Relaxed structures: In8AsPSb6

A uniaxial stress strained In8AsPSb6 along [100]. Positive strain is tensile. Indices refer to the conventional cell of the ordered crystal (Imm2). The atoms and the rest of the lattice relaxed, so that the only stress is the imposed one.

In8AsPSb6 (Imm2), -0.75% uniaxial strain along [100], relaxed in r2SCAN (VASP):
{"group": "Imm2", "cell": {"a": 9.006, "b": 9.089, "c": 12.904}, "sites": [["As", "2b", 0, 0.5, 0.1256], ["In", "4c", 0.2454, 0, 0.7399], ["In", "4c", 0.2497, 0.5, 0.7507], ["In", "4d", 0, 0.2352, 0.5069], ["In", "4d", 0, 0.2606, 0.0045], ["P", "2a", 0, 0, 0.6251], ["Sb", "2a", 0, 0, 0.1233], ["Sb", "2b", 0, 0.5, 0.623], ["Sb", "8e", 0.2496, 0.2509, 0.3748]]}

In8AsPSb6 (Imm2), -0.75% uniaxial strain along [100], relaxed in PBE (VASP):
{"group": "Imm2", "cell": {"a": 9.111, "b": 9.194, "c": 13.054}, "sites": [["As", "2b", 0, 0.5, 0.1254], ["In", "4c", 0.245, 0, 0.7399], ["In", "4c", 0.2497, 0.5, 0.7507], ["In", "4d", 0, 0.2351, 0.5069], ["In", "4d", 0, 0.2603, 0.0044], ["P", "2a", 0, 0, 0.625], ["Sb", "2a", 0, 0, 0.1235], ["Sb", "2b", 0, 0.5, 0.6231], ["Sb", "8e", 0.2496, 0.2507, 0.3748]]}

In8AsPSb6 (Imm2), +0.75% uniaxial strain along [100], relaxed in r2SCAN (VASP):
{"group": "Imm2", "cell": {"a": 9.087, "b": 9.142, "c": 12.798}, "sites": [["As", "2a", 0, 0, 0.6236], ["In", "4c", 0.2352, 0.5, 0.7438], ["In", "4c", 0.239, 0, 0.7461], ["In", "4d", 0, 0.2498, 0.0002], ["In", "4d", 0, 0.2548, 0.5105], ["P", "2b", 0, 0.5, 0.6246], ["Sb", "2a", 0, 0, 0.1263], ["Sb", "2b", 0, 0.5, 0.1261], ["Sb", "8e", 0.2493, 0.2497, 0.3746]]}

In8AsPSb6 (Imm2), +0.75% uniaxial strain along [100], relaxed in PBE (VASP):
{"group": "Imm2", "cell": {"a": 9.192, "b": 9.248, "c": 12.95}, "sites": [["As", "2a", 0, 0, 0.6236], ["In", "4c", 0.235, 0.5, 0.7438], ["In", "4c", 0.2392, 0, 0.7461], ["In", "4d", 0, 0.2497, 0.0003], ["In", "4d", 0, 0.2553, 0.5103], ["P", "2b", 0, 0.5, 0.6247], ["Sb", "2a", 0, 0, 0.1264], ["Sb", "2b", 0, 0.5, 0.1261], ["Sb", "8e", 0.2495, 0.2498, 0.3746]]}

In8AsPSb6 (Imm2), +1.5% uniaxial strain along [100], relaxed in r2SCAN (VASP):
{"group": "Imm2", "cell": {"a": 9.086, "b": 9.21, "c": 12.745}, "sites": [["As", "2a", 0, 0, 0.6232], ["In", "4c", 0.2352, 0.5, 0.7441], ["In", "4c", 0.2389, 0, 0.7463], ["In", "4d", 0, 0.2498, 0.0007], ["In", "4d", 0, 0.2549, 0.5107], ["P", "2b", 0, 0.5, 0.6244], ["Sb", "2a", 0, 0, 0.126], ["Sb", "2b", 0, 0.5, 0.1259], ["Sb", "8e", 0.2494, 0.2498, 0.3742]]}

In8AsPSb6 (Imm2), +1.5% uniaxial strain along [100], relaxed in PBE (VASP):
{"group": "Imm2", "cell": {"a": 9.191, "b": 9.317, "c": 12.897}, "sites": [["As", "2a", 0, 0, 0.6232], ["In", "4c", 0.235, 0.5, 0.7441], ["In", "4c", 0.239, 0, 0.7463], ["In", "4d", 0, 0.2498, 0.0008], ["In", "4d", 0, 0.2554, 0.5104], ["P", "2b", 0, 0.5, 0.6245], ["Sb", "2a", 0, 0, 0.1261], ["Sb", "2b", 0, 0.5, 0.1259], ["Sb", "8e", 0.2497, 0.2498, 0.3742]]}

In8AsPSb6 (Imm2), +1.5% uniaxial strain along [100], other dimensions held, relaxed in r2SCAN (VASP):
{"group": "Imm2", "cell": {"a": 9.088, "b": 9.21, "c": 12.855}, "sites": [["As", "2a", 0, 0, 0.6236], ["In", "4c", 0.2354, 0.5, 0.7441], ["In", "4c", 0.2391, 0, 0.7464], ["In", "4d", 0, 0.2498, 0.0005], ["In", "4d", 0, 0.2549, 0.5107], ["P", "2b", 0, 0.5, 0.6246], ["Sb", "2a", 0, 0, 0.1258], ["Sb", "2b", 0, 0.5, 0.1256], ["Sb", "8e", 0.2494, 0.2498, 0.3743]]}

In8AsPSb6 (Imm2), +1.5% uniaxial strain along [100], other dimensions held, relaxed in PBE (VASP):
{"group": "Imm2", "cell": {"a": 9.192, "b": 9.317, "c": 13.006}, "sites": [["As", "2a", 0, 0, 0.6236], ["In", "4c", 0.2352, 0.5, 0.744], ["In", "4c", 0.2393, 0, 0.7464], ["In", "4d", 0, 0.2498, 0.0006], ["In", "4d", 0, 0.2553, 0.5106], ["P", "2b", 0, 0.5, 0.6247], ["Sb", "2a", 0, 0, 0.1257], ["Sb", "2b", 0, 0.5, 0.1257], ["Sb", "8e", 0.2496, 0.2498, 0.3743]]}
